Computed properties of MgAgBi (P63mc)

MgAgBi was modelled from CaAgBi (P63mc) by replacing Ca by Sr, then replacing Sr by Mg.

We optimised the atoms and lattice with plane-wave PBEsol in our DFT code, keeping the symmetry. For comparison we relaxed it with the hybrid HSE06 (our DFT code), the machine-learned potential SevenNet-0 and r2SCAN (our DFT code).

Computing times, on virtual CPUs of a shared AMD EPYC server
Method | k-points | One run
PBEsol (our DFT code) | 10×10×5 | 36 s on 1 CPU
r2SCAN (our DFT code) | 10×10×5 | 38 s on 1 CPU
mBEEF (VASP) | 10×10×5 | not given
HSE06 (our DFT code) | 10×10×5 | 67 s on 8 CPUs
SevenNet-0 | n/a | under 1 s on 1 CPU
One run is the wall time to compute the 6-atom cell from scratch, at fixed geometry with those k-points, plus any analysis of its bands, orbitals and charges, which differs between methods.

A machine-learned potential finds that this structure, once disturbed, distorts and gains at least 25 meV per atom. HSE06 tends to make a metal's bands too wide and its moments too large, so a GGA is often nearer to measurement. The density of states is a broadened average over interpolated bands, and can be 20% or more from the value at the Fermi level itself.

The crystal is hexagonal (P63mc). Its primitive cell in JSON:
{"lattice_angstrom": [[4.6209, 0.0, 0.0], [-2.3105, 4.0019, 0.0], [0.0, 0.0, 7.8182]], "species": ["Mg", "Mg", "Ag", "Ag", "Bi", "Bi"], "fractional": [[0.0, 0.0, 0.0246], [0.0, 0.0, 0.5246], [0.3333, 0.6667, 0.1546], [0.6667, 0.3333, 0.6546], [0.3333, 0.6667, 0.7895], [0.6667, 0.3333, 0.2895]]}

Property | PBEsol | HSE06 | SevenNet-0 | r2SCAN
Formation energy (eV/atom) | −0.095 | −0.123 | −0.092 | −0.077
Volume per atom (Å³) | 24.10 | 24.59 | 25.64 | 24.59
Bulk modulus (GPa) | 55 | 54 | n/a | 53
Density of states at E_F (states/eV per atom) | 0.24 | 0.18 | n/a | 0.20
Shear modulus (GPa) | 11 | 10 | n/a | 10
Debye temperature from elasticity (K) | 140 | 131 | n/a | 132
Highest phonon at Γ (cm⁻¹) | 171 | 178 | 140 | 172

It has no band gap in PBEsol. It has none in HSE06 either.

At 0 K, PBEsol finds no imaginary vibration at the zone centre, though SevenNet-0 finds almost no stiffness against one strain.